Relaxed structures: SnSi5Ge6

A uniaxial stress strained SnSi5Ge6 along [100]. Positive strain is tensile. Indices refer to the conventional cell of the ordered crystal (Pmm2). On the cubic axes of the simpler crystal in which Si and Sn aren't told apart, [100] is of the type <110>. The atoms and the rest of the lattice relaxed, so that the only stress is the imposed one.

SnSi5Ge6 (Pmm2), -0.5% uniaxial strain along [100], relaxed in PBEsol (VASP):
{"group": "Pmm2", "cell": {"a": 3.961, "b": 11.967, "c": 5.624}, "sites": [["Ge", "1a", 0, 0, 0.7445], ["Ge", "1d", 0.5, 0.5, 0.2905], ["Ge", "2g", 0, 0.319, 0.7412], ["Ge", "2h", 0.5, 0.1637, 0.2437], ["Si", "1c", 0.5, 0, 0.4973], ["Si", "2g", 0, 0.1607, 0.9984], ["Si", "2h", 0.5, 0.3257, 0.5006], ["Sn", "1b", 0, 0.5, 0.9999]]}

SnSi5Ge6 (Pmm2), -1% uniaxial strain along [100], relaxed in PBEsol (VASP):
{"group": "Pmm2", "cell": {"a": 3.941, "b": 11.969, "c": 5.634}, "sites": [["Ge", "1a", 0, 0, 0.7448], ["Ge", "1d", 0.5, 0.5, 0.2909], ["Ge", "2g", 0, 0.319, 0.7416], ["Ge", "2h", 0.5, 0.1637, 0.244], ["Si", "1c", 0.5, 0, 0.497], ["Si", "2g", 0, 0.1607, 0.9981], ["Si", "2h", 0.5, 0.3257, 0.5003], ["Sn", "1b", 0, 0.5, 0.9994]]}

SnSi5Ge6 (Pmm2), -1.5% uniaxial strain along [100], relaxed in PBEsol (VASP):
{"group": "Pmm2", "cell": {"a": 3.921, "b": 11.97, "c": 5.644}, "sites": [["Ge", "1a", 0, 0, 0.7451], ["Ge", "1d", 0.5, 0.5, 0.2912], ["Ge", "2g", 0, 0.319, 0.7419], ["Ge", "2h", 0.5, 0.1637, 0.2443], ["Si", "1c", 0.5, 0, 0.4966], ["Si", "2g", 0, 0.1607, 0.9978], ["Si", "2h", 0.5, 0.3257, 0.4999], ["Sn", "1b", 0, 0.5, 0.999]]}

SnSi5Ge6 (Pmm2), -1.5% uniaxial strain along [100], other dimensions held, relaxed in PBEsol (VASP):
{"group": "Pmm2", "cell": {"a": 3.921, "b": 11.967, "c": 5.614}, "sites": [["Ge", "1a", 0, 0, 0.7451], ["Ge", "1d", 0.5, 0.5, 0.2916], ["Ge", "2g", 0, 0.3189, 0.742], ["Ge", "2h", 0.5, 0.1636, 0.2444], ["Si", "1c", 0.5, 0, 0.4967], ["Si", "2g", 0, 0.1606, 0.9979], ["Si", "2h", 0.5, 0.3256, 0.4998], ["Sn", "1b", 0, 0.5, 0.9985]]}
